Relaxed structures from a DFT study of interstitial Ta in BP (F-43m)

They can include metastable forms and reference structures, such as a clean host or a free molecule. Learned potentials proposed many of the starting structures, and made any amorphous part.

A periodic cell (B27P27Ta, charge +3), relaxed in DD-RSH-CAM:
55
Lattice="-6.8043 0 6.8043 0 6.8043 6.8043 -6.8043 6.8043 0" pbc="T T T"
B -2.25 2.253 0.034
B -4.558 4.55 0.032
B -6.807 6.805 0.029
B -6.765 4.554 2.248
B -2.255 0.023 2.258
B -4.536 2.268 2.28
B -0.03 2.254 2.257
B -2.269 4.534 2.279
B -4.553 6.773 2.25
P -3.403 3.402 3.397
P -5.66 5.662 3.4
P -7.949 7.947 3.402
B -2.275 2.274 4.537
B -4.531 4.528 4.539
B -6.806 6.804 4.505
B -6.776 2.239 4.586
B -8.934 4.623 4.586
B -11.365 6.823 4.583
B -2.241 6.778 4.583
B -4.641 8.953 4.592
B -6.828 11.364 4.587
P -5.667 3.4 5.664
P -7.892 5.726 5.716
P -3.4 5.661 5.662
P -10.205 7.944 5.662
P -5.724 7.884 5.717
P -7.943 10.202 5.664
B -4.57 2.236 6.763
B -6.801 4.518 6.809
B -2.237 4.565 6.763
B -9.094 6.81 6.812
B -4.514 6.797 6.81
B -6.811 9.087 6.811
P -10.22 10.216 7.698
P -7.943 3.413 7.946
P -10.197 5.66 7.944
P -5.706 5.708 7.906
P -12.474 7.94 7.944
P -7.907 7.901 7.91
P -3.413 7.944 7.946
P -5.665 10.193 7.943
P -7.939 12.468 7.944
B -4.57 4.545 8.891
B -9.034 9.062 8.905
B -6.806 6.803 9.103
P -7.943 5.662 10.206
P -5.666 7.942 10.207
Ta -10.194 10.194 10.192
P -10.256 7.744 10.266
P -12.645 10.183 10.258
P -7.737 10.251 10.261
P -10.183 12.642 10.255
P -7.935 7.934 12.49
P -12.482 12.479 12.495
P -10.214 10.204 12.622

A periodic cell (B27P27Ta, charge +2, net moment 1 μB), relaxed in DD-RSH-CAM:
55
Lattice="-6.8043 0 6.8043 0 6.8043 6.8043 -6.8043 6.8043 0" pbc="T T T"
B -2.242 2.247 0.027
B -4.548 4.547 0.027
B -0.053 2.219 2.233
B -4.566 6.769 2.248
B -4.529 2.268 2.279
B -2.269 4.533 2.275
B -6.779 4.55 2.268
B -9.043 6.823 2.262
P -3.399 3.4 3.399
P -5.666 5.666 3.406
P -7.942 7.932 3.404
B -2.272 2.268 4.54
B -4.532 4.53 4.538
B -6.785 6.819 4.532
B -4.671 8.981 4.533
B -4.551 0.021 4.57
B -6.781 2.246 4.574
B -0.03 4.555 4.561
B -2.249 6.782 4.561
B -8.936 4.673 4.659
P -5.67 3.405 5.665
P -7.864 5.742 5.744
P -3.403 5.667 5.661
P -10.211 7.941 5.664
P -5.688 7.919 5.72
P -7.941 10.206 5.664
B -4.575 2.226 6.763
B -6.792 4.531 6.821
B -2.25 4.554 6.775
B -9.086 6.821 6.823
B -4.51 6.799 6.819
B -6.806 9.098 6.817
B -6.808 13.587 6.811
P -10.214 10.176 7.721
P -7.94 3.404 7.937
P -10.201 5.667 7.941
P -5.69 5.7 7.919
P -12.489 7.921 7.923
P -7.908 7.919 7.918
P -3.4 7.94 7.949
P -5.661 10.202 7.949
P -7.942 12.462 7.943
B -4.697 4.441 8.909
B -9.091 9.002 8.931
B -6.8 6.807 9.1
P -7.942 5.667 10.204
P -10.227 7.772 10.202
P -5.66 7.941 10.206
P -12.69 10.162 10.188
Ta -10.212 10.26 10.201
P -7.784 10.261 10.283
P -10.083 12.66 10.321
P -7.934 7.928 12.478
P -12.471 12.464 12.468
P -10.14 10.253 12.619

A periodic cell (B27P27Ta, charge +1), relaxed in DD-RSH-CAM:
55
Lattice="-6.8043 0 6.8043 0 6.8043 6.8043 -6.8043 6.8043 0" pbc="T T T"
B -2.247 2.258 0.025
B -4.544 4.55 0.023
B -0.053 2.221 2.226
B -4.586 6.744 2.223
B -4.53 2.273 2.28
B -2.27 4.533 2.272
B -6.786 4.559 2.275
B -9.046 6.82 2.276
P -3.399 3.404 3.402
P -5.678 5.672 3.405
P -7.934 7.932 3.404
B -4.538 4.533 4.54
B -2.26 6.777 4.549
B -4.679 8.927 4.453
B -9.075 9.07 4.54
B -6.785 2.263 4.568
B -0.025 4.543 4.55
B -11.343 6.819 4.564
B -6.774 6.834 4.552
B -8.903 4.693 4.712
P -5.673 3.402 5.668
P -3.402 5.667 5.665
P -10.207 7.935 5.666
P -5.668 7.942 5.713
P -7.94 10.205 5.665
P -7.848 5.763 5.759
B -4.58 2.222 6.754
B -6.781 4.541 6.834
B -2.261 4.541 6.78
B -9.069 6.829 6.834
B -4.508 6.805 6.823
B -0.021 6.781 6.791
B -6.803 9.099 6.824
P -10.243 10.172 7.732
P -7.937 3.401 7.933
P -10.207 5.668 7.932
P -5.67 5.693 7.935
P -12.501 7.91 7.906
P -7.918 7.938 7.936
P -7.95 12.459 7.942
P -3.394 7.945 7.951
P -5.663 10.211 7.95
B -4.677 4.423 8.921
B -9.189 8.928 8.929
B -6.798 6.81 9.1
P -7.94 5.667 10.204
P -10.256 7.734 10.16
P -5.662 7.946 10.21
P -12.67 10.16 10.163
Ta -10.171 10.235 10.223
P -7.785 10.338 10.338
P -10.075 12.62 10.331
P -7.95 7.94 12.46
P -12.47 12.459 12.46
P -10.083 10.323 12.617

A periodic cell (B27P27Ta, net moment 1 μB), relaxed in DD-RSH-CAM:
55
Lattice="-6.8043 0 6.8043 0 6.8043 6.8043 -6.8043 6.8043 0" pbc="T T T"
B -2.251 2.26 0.025
B -4.547 4.551 0.026
B -0.048 2.227 2.237
B -4.576 6.753 2.234
B -4.533 2.27 2.277
B -2.272 4.532 2.274
B -6.784 4.562 2.27
B -9.044 6.823 2.272
P -3.4 3.402 3.404
P -5.677 5.673 3.401
P -7.934 7.929 3.401
B -4.539 4.533 4.54
B -2.262 6.78 4.55
B -4.663 8.939 4.485
B -9.074 9.067 4.54
B -6.788 2.267 4.561
B -0.024 4.539 4.551
B -11.34 6.819 4.562
B -6.779 6.827 4.552
B -8.92 4.683 4.695
P -5.675 3.399 5.669
P -3.399 5.667 5.666
P -10.207 7.931 5.669
P -5.674 7.934 5.706
P -7.94 10.206 5.666
P -7.857 5.744 5.751
B -4.571 2.229 6.756
B -6.782 4.54 6.837
B -2.26 4.541 6.781
B -9.065 6.822 6.835
B -4.513 6.803 6.822
B -0.015 6.789 6.794
B -6.804 9.093 6.822
P -10.238 10.173 7.742
P -7.939 3.396 7.934
P -10.212 5.668 7.935
P -5.67 5.687 7.938
P -12.491 7.92 7.914
P -7.92 7.939 7.939
P -3.391 7.941 7.944
P -5.667 10.215 7.944
P -7.946 12.465 7.937
B -4.677 4.438 8.931
B -9.157 8.94 8.946
B -6.797 6.809 9.102
P -7.939 5.667 10.208
P -10.247 7.75 10.163
P -5.663 7.943 10.216
P -12.66 10.166 10.166
Ta -10.203 10.218 10.202
P -7.791 10.325 10.302
P -10.075 12.622 10.317
P -7.95 7.943 12.46
P -12.47 12.461 12.46
P -10.103 10.313 12.621

A periodic cell (B27P27Ta, charge -1), relaxed in DD-RSH-CAM:
55
Lattice="-6.8043 0 6.8043 0 6.8043 6.8043 -6.8043 6.8043 0" pbc="T T T"
B -2.259 2.274 0.04
B -4.558 4.561 0.042
B -2.258 0.054 2.236
B -6.774 4.569 2.239
B -4.54 2.284 2.277
B -2.277 4.548 2.297
B -4.584 6.784 2.288
B -6.85 9.038 2.286
P -3.415 3.412 3.412
P -5.7 5.675 3.413
P -7.958 7.927 3.41
B -8.826 4.793 4.513
B -6.8 2.293 4.561
B -2.288 2.269 4.551
B -4.556 4.54 4.553
B -0.041 4.558 4.569
B -11.329 6.83 4.566
B -6.842 6.791 4.566
B -2.266 6.786 4.57
B -4.591 8.998 4.711
P -5.69 3.407 5.689
P -3.418 5.674 5.679
P -10.221 7.941 5.69
P -5.732 7.903 5.686
P -7.962 10.211 5.679
P -7.91 5.709 5.784
B -4.577 2.241 6.784
B -2.288 4.545 6.807
B -4.535 6.823 6.815
B -0.014 6.808 6.802
B -6.81 9.099 6.817
B -6.795 4.549 6.864
B -9.085 6.829 6.864
P -10.267 10.189 7.802
P -5.677 5.712 7.943
P -12.499 7.932 7.942
P -7.926 7.957 7.944
P -3.398 7.96 7.932
P -5.67 10.232 7.935
P -7.955 12.479 7.933
P -7.942 3.407 7.962
P -10.225 5.684 7.963
B -4.745 4.437 8.941
B -9.153 8.929 8.994
B -6.807 6.828 9.112
P -7.946 5.685 10.232
P -10.206 7.787 10.178
P -5.666 7.956 10.221
P -12.658 10.236 10.157
Ta -10.199 10.26 10.237
P -7.776 10.365 10.265
P -10.04 12.665 10.292
P -7.955 7.964 12.47
P -12.469 12.477 12.468
P -10.318 10.116 12.648

A periodic cell (B27P27Ta, charge -3), relaxed in DD-RSH-CAM:
55
Lattice="-6.8043 0 6.8043 0 6.8043 6.8043 -6.8043 6.8043 0" pbc="T T T"
B -2.259 2.247 0.047
B -2.267 0.022 2.264
B -4.534 2.261 2.274
B -0.016 2.275 2.279
B -6.78 4.539 2.277
B -2.265 4.541 2.277
B -4.572 6.759 2.252
P -3.397 3.399 3.39
P -5.684 5.667 3.395
P -7.941 7.937 3.397
B -4.543 4.527 4.535
B -6.808 6.809 4.541
B -2.264 6.787 4.523
B -9.072 9.076 4.548
B -6.771 2.236 4.554
B -0.028 4.571 4.567
B -11.33 6.822 4.566
B -8.907 4.494 4.762
B -4.679 9.195 4.773
P -5.684 3.393 5.66
P -7.945 5.715 5.694
P -3.402 5.664 5.655
P -10.2 7.945 5.672
P -5.673 7.929 5.664
P -7.927 10.204 5.668
B -4.571 2.26 6.766
B -6.815 4.55 6.795
B -11.326 4.56 6.839
B -9.051 6.827 6.826
B -4.53 6.796 6.806
B -6.776 9.07 6.801
B -9.061 11.324 6.781
B -6.817 13.605 6.817
P -10.151 10.093 7.767
P -7.936 3.409 7.927
P -10.191 5.689 7.926
P -5.68 5.667 7.89
P -12.485 7.948 7.936
P -7.869 7.914 7.9
P -3.402 7.929 7.929
P -5.66 10.203 7.921
P -7.952 12.453 7.944
B -9.17 8.805 8.832
B -6.778 6.795 9.067
B -4.683 4.717 9.15
P -10.151 7.771 10.058
P -10.274 12.614 10.129
P -7.93 5.675 10.202
P -5.658 7.927 10.21
P -12.614 10.234 10.231
Ta -10.174 10.181 10.174
P -7.779 10.298 10.329
P -7.955 7.939 12.46
P -12.458 12.475 12.473
P -10.191 10.2 12.637

A periodic cell (B27P27Ta, charge +5), relaxed in DD-RSH-CAM:
55
Lattice="-6.8043 0 6.8043 0 6.8043 6.8043 -6.8043 6.8043 0" pbc="T T T"
B -2.246 2.223 0.028
B -4.579 4.556 0.028
B -2.255 0.022 2.237
B -0.049 2.231 2.234
B -6.778 4.547 2.235
B -4.572 6.755 2.237
B -2.283 4.518 2.263
P -3.413 3.389 3.382
P -5.669 5.643 3.393
P -7.962 7.938 3.392
B -2.287 2.264 4.519
B -4.54 4.514 4.519
B -6.814 6.792 4.48
B -4.587 0.021 4.572
B -6.783 2.216 4.571
B -8.991 4.602 4.592
B -0.044 4.563 4.571
B -2.239 6.757 4.572
B -4.636 8.984 4.59
P -5.672 3.398 5.641
P -3.424 5.645 5.644
P -10.207 7.937 5.643
P -7.958 10.185 5.642
P -7.899 5.708 5.697
P -5.728 7.878 5.695
B -4.579 2.227 6.762
B -6.814 4.495 6.786
B -2.248 4.551 6.763
B -9.11 6.793 6.787
B -4.52 6.791 6.788
B -6.816 9.088 6.786
B -6.815 13.595 6.821
P -10.218 10.193 7.721
P -7.956 3.403 7.93
P -10.203 5.65 7.932
P -5.732 5.708 7.866
P -12.485 7.926 7.933
P -7.898 7.875 7.867
P -3.427 7.933 7.932
P -5.674 10.18 7.931
P -7.95 12.46 7.933
B -4.633 4.6 8.957
B -8.997 8.984 8.958
B -6.815 6.792 9.079
B -4.543 9.064 9.067
P -7.956 5.649 10.177
P -10.201 7.72 10.197
P -5.674 7.934 10.178
P -12.69 10.209 10.192
Ta -10.214 10.198 10.208
P -7.747 10.178 10.194
P -10.233 12.665 10.198
P -7.939 7.914 12.48
P -12.496 12.473 12.48
P -10.216 10.195 12.676

A periodic cell (B27P27Ta, charge -2, net moment 1 μB), relaxed in DD-RSH-CAM:
55
Lattice="-6.8043 0 6.8043 0 6.8043 6.8043 -6.8043 6.8043 0" pbc="T T T"
B -2.264 2.277 0.04
B -4.552 4.554 0.042
B -2.253 0.062 2.237
B -6.77 4.573 2.24
B -4.538 2.289 2.279
B -2.278 4.547 2.302
B -4.586 6.777 2.29
B -6.851 9.043 2.291
P -3.409 3.417 3.418
P -5.706 5.675 3.415
P -7.958 7.928 3.413
B -8.819 4.811 4.518
B -6.801 2.3 4.556
B -2.286 2.268 4.554
B -4.558 4.54 4.554
B -0.033 4.554 4.565
B -11.329 6.831 4.556
B -6.838 6.796 4.574
B -2.27 6.788 4.569
B -4.606 8.983 4.692
P -5.689 3.409 5.687
P -3.419 5.672 5.681
P -10.221 7.941 5.686
P -5.726 7.907 5.689
P -7.959 10.213 5.681
P -7.91 5.715 5.79
B -4.579 2.241 6.781
B -2.286 4.542 6.813
B -4.538 6.82 6.827
B -6.813 9.095 6.829
B -6.789 4.557 6.865
B -9.077 6.838 6.863
P -10.263 10.187 7.795
P -5.674 5.701 7.95
P -12.5 7.933 7.945
P -3.4 7.963 7.933
P -5.673 10.229 7.936
P -7.95 12.485 7.931
P -7.941 3.413 7.959
P -10.217 5.686 7.957
P -7.933 7.959 7.954
B -4.77 4.402 8.934
B -9.207 8.877 8.974
B -6.801 6.828 9.111
P -7.95 5.681 10.231
P -10.22 7.791 10.19
P -5.665 7.963 10.212
P -12.641 10.218 10.179
Ta -10.171 10.279 10.235
P -7.778 10.386 10.274
P -10.032 12.666 10.288
P -7.96 7.972 12.46
P -12.461 12.472 12.461
P -10.321 10.107 12.632
B -6.815 6.813 13.596

A periodic cell (B27P27Ta, charge +4, net moment 1 μB), relaxed in DD-RSH-CAM:
55
Lattice="-6.8043 0 6.8043 0 6.8043 6.8043 -6.8043 6.8043 0" pbc="T T T"
B -2.242 2.243 0.038
B -4.562 4.558 0.038
B -6.804 6.803 0.024
B -6.767 4.556 2.248
B -2.248 0.029 2.252
B -0.035 2.246 2.251
B -4.532 2.27 2.28
B -2.271 4.531 2.279
B -4.557 6.771 2.252
P -3.402 3.401 3.397
P -5.659 5.659 3.402
P -7.95 7.948 3.402
B -2.275 2.274 4.534
B -4.53 4.527 4.535
B -6.805 6.803 4.499
B -4.567 0.028 4.583
B -6.771 2.235 4.586
B -8.958 4.622 4.596
B -0.031 4.564 4.585
B -2.236 6.772 4.584
B -4.639 8.968 4.599
P -5.662 3.406 5.662
P -7.888 5.723 5.714
P -3.407 5.658 5.661
P -10.2 7.947 5.661
P -5.724 7.882 5.715
P -7.947 10.198 5.661
B -4.569 2.237 6.772
B -6.804 4.511 6.806
B -2.236 4.564 6.772
B -9.097 6.806 6.808
B -4.511 6.8 6.807
B -6.806 9.095 6.807
P -10.211 10.21 7.723
P -7.945 3.412 7.945
P -10.195 5.66 7.946
P -5.716 5.715 7.891
P -12.475 7.937 7.943
P -7.896 7.893 7.894
P -3.413 7.945 7.946
P -5.663 10.193 7.945
P -7.937 12.472 7.943
B -4.6 4.583 8.935
B -9.008 9.025 8.945
B -6.805 6.803 9.098
P -7.944 5.661 10.198
P -10.22 7.744 10.238
P -5.664 7.944 10.197
P -12.663 10.198 10.232
Ta -10.21 10.202 10.219
P -7.74 10.217 10.233
P -10.2 12.661 10.232
P -7.932 7.931 12.489
P -12.48 12.478 12.49
P -10.208 10.203 12.655

A periodic cell (B27P27Ta, charge +3, net moment 2 μB), relaxed in DD-RSH-CAM:
55
Lattice="-6.8043 0 6.8043 0 6.8043 6.8043 -6.8043 6.8043 0" pbc="T T T"
B -2.245 2.247 0.027
B -4.559 4.553 0.026
B -6.805 6.803 0.017
B -0.038 2.239 2.25
B -6.766 4.562 2.249
B -2.239 0.034 2.251
B -4.533 2.27 2.277
B -2.271 4.531 2.277
B -4.565 6.767 2.252
P -3.402 3.4 3.399
P -5.666 5.664 3.407
P -7.943 7.942 3.407
B -2.274 2.272 4.538
B -4.53 4.529 4.537
B -6.804 6.803 4.522
B -4.564 0.026 4.569
B -6.775 2.24 4.572
B -8.951 4.649 4.583
B -0.028 4.561 4.572
B -2.24 6.774 4.569
B -4.657 8.956 4.586
P -5.665 3.403 5.662
P -7.894 5.714 5.729
P -3.403 5.661 5.662
P -10.206 7.944 5.662
P -5.716 7.891 5.73
P -7.943 10.202 5.662
B -4.566 2.239 6.777
B -6.798 4.512 6.814
B -2.238 4.561 6.776
B -9.097 6.81 6.813
B -4.512 6.795 6.813
B -6.811 9.093 6.814
P -10.206 10.205 7.734
P -7.945 3.406 7.943
P -10.202 5.661 7.944
P -5.703 5.704 7.905
P -12.477 7.936 7.941
P -7.905 7.901 7.905
P -3.407 7.944 7.944
P -5.663 10.199 7.943
P -7.935 12.474 7.94
B -4.601 4.58 8.959
B -9.005 9.027 8.961
B -6.804 6.802 9.098
P -7.943 5.66 10.203
P -10.24 7.749 10.232
P -5.664 7.943 10.203
P -12.662 10.178 10.226
Ta -10.209 10.204 10.215
P -7.749 10.23 10.224
P -10.173 12.661 10.231
P -7.933 7.931 12.479
P -12.48 12.478 12.48
P -10.207 10.203 12.636

A periodic cell (B27P27Ta, charge +1, net moment 2 μB), relaxed in DD-RSH-CAM:
55
Lattice="-6.8043 0 6.8043 0 6.8043 6.8043 -6.8043 6.8043 0" pbc="T T T"
B -2.26 2.24 0.02
B -4.566 4.544 0.026
B -2.25 0.015 2.245
B -0.061 2.212 2.234
B -6.786 4.549 2.249
B -4.568 6.772 2.248
B -2.281 4.521 2.268
P -3.41 3.387 3.392
P -5.676 5.661 3.391
P -7.952 7.915 3.389
B -2.282 2.251 4.53
B -4.543 4.522 4.528
B -0.042 4.54 4.549
B -6.808 6.793 4.528
B -2.267 6.774 4.547
B -4.559 0.011 4.556
B -6.795 2.244 4.552
B -8.974 4.661 4.628
B -4.65 9.003 4.593
P -5.681 3.391 5.654
P -7.887 5.692 5.721
P -3.412 5.657 5.652
P -10.222 7.92 5.655
P -5.705 7.897 5.693
P -7.951 10.193 5.654
B -4.574 2.217 6.751
B -6.799 4.517 6.818
B -2.262 4.539 6.764
B -9.09 6.797 6.81
B -4.526 6.788 6.806
B -0.013 6.784 6.795
B -6.812 9.077 6.802
P -10.215 10.158 7.725
P -7.952 3.388 7.928
P -10.216 5.659 7.934
P -5.695 5.681 7.91
P -12.493 7.919 7.917
P -7.918 7.906 7.903
P -3.407 7.926 7.933
P -5.677 10.197 7.934
P -7.953 12.458 7.923
B -4.707 4.447 8.915
B -9.039 9 8.952
B -6.809 6.791 9.087
B -4.542 9.061 9.071
P -7.953 5.658 10.197
P -10.218 7.792 10.184
P -5.672 7.926 10.197
P -12.693 10.156 10.178
P -7.805 10.222 10.209
Ta -10.248 10.254 10.175
P -10.09 12.651 10.298
P -7.952 7.928 12.46
P -12.483 12.455 12.455
P -10.209 10.207 12.618

A periodic cell (B27P27Ta, charge +2, net moment 3 μB), relaxed in DD-RSH-CAM:
55
Lattice="-6.8043 0 6.8043 0 6.8043 6.8043 -6.8043 6.8043 0" pbc="T T T"
B -2.244 2.242 0.039
B -4.561 4.558 0.039
B -6.804 6.802 0.014
B -2.244 0.03 2.253
B -0.031 2.242 2.252
B -4.533 2.269 2.277
B -2.271 4.531 2.277
B -6.774 4.558 2.253
B -4.561 6.77 2.253
P -3.402 3.4 3.4
P -5.667 5.664 3.4
P -7.942 7.941 3.4
B -2.271 2.27 4.537
B -4.533 4.53 4.538
B -6.804 6.803 4.52
B -4.56 0.028 4.572
B -6.778 2.243 4.571
B -8.986 4.621 4.621
B -0.027 4.558 4.57
B -2.244 6.773 4.572
B -4.62 8.983 4.62
P -5.666 3.401 5.664
P -7.897 5.708 5.704
P -3.405 5.663 5.665
P -10.204 7.942 5.665
P -5.711 7.898 5.703
P -7.943 10.203 5.664
B -4.56 2.243 6.781
B -6.804 4.516 6.809
B -2.244 4.557 6.781
B -9.089 6.802 6.809
B -4.519 6.803 6.809
B -6.804 9.089 6.809
P -10.206 10.205 7.761
P -7.941 3.401 7.941
P -10.205 5.665 7.942
P -5.706 5.704 7.898
P -12.475 7.935 7.938
P -7.902 7.901 7.898
P -3.403 7.94 7.942
P -5.668 10.204 7.942
P -7.937 12.474 7.938
B -4.616 4.616 8.98
B -8.993 8.991 8.979
B -6.804 6.803 9.096
P -7.943 5.663 10.205
P -10.21 7.758 10.205
P -5.666 7.942 10.206
P -12.65 10.202 10.201
Ta -10.205 10.207 10.208
P -7.764 10.207 10.201
P -10.203 12.651 10.204
P -7.937 7.934 12.481
P -12.476 12.474 12.48
P -10.206 10.204 12.659

A periodic cell (B27P27Ta, charge +2, net moment 1 μB), relaxed in r2SCAN with forces of up to 0.19 eV/Å left:
55
Lattice="-6.8043 0 6.8043 0 6.8043 6.8043 -6.8043 6.8043 0" pbc="T T T"
B -2.25 2.26 0.029
B -4.557 4.549 0.023
B -0.036 2.24 2.248
B -4.585 6.746 2.23
B -2.252 0.022 2.268
B -4.536 2.275 2.281
B -2.271 4.534 2.277
B -6.785 4.56 2.267
P -3.404 3.405 3.404
P -5.679 5.668 3.403
P -7.941 7.941 3.404
B -2.273 2.271 4.539
B -4.539 4.534 4.541
B -6.791 6.824 4.535
B -4.627 8.942 4.527
B -4.56 0.022 4.569
B -6.782 2.257 4.579
B -0.023 4.548 4.561
B -2.25 6.773 4.555
B -8.923 4.675 4.662
P -5.673 3.403 5.67
P -3.398 5.666 5.664
P -7.873 5.75 5.747
P -10.208 7.94 5.664
P -5.689 7.926 5.713
P -7.94 10.205 5.664
B -4.587 2.228 6.756
B -6.79 4.533 6.827
B -2.252 4.547 6.774
B -9.08 6.822 6.826
B -4.511 6.807 6.812
B -0.02 6.794 6.809
B -6.809 9.098 6.82
P -10.247 10.193 7.711
P -7.937 3.409 7.943
P -10.206 5.662 7.934
P -5.683 5.706 7.921
P -12.495 7.922 7.923
P -7.919 7.927 7.925
P -3.404 7.949 7.949
P -7.949 12.464 7.942
P -5.671 10.208 7.952
B -4.61 4.514 8.923
B -9.173 8.928 8.91
B -6.805 6.812 9.098
P -7.937 5.664 10.205
P -10.254 7.721 10.183
P -5.673 7.953 10.209
P -12.637 10.188 10.201
Ta -10.144 10.208 10.196
P -7.75 10.332 10.336
P -10.148 12.626 10.287
P -7.948 7.938 12.469
P -12.482 12.472 12.475
P -10.152 10.267 12.611
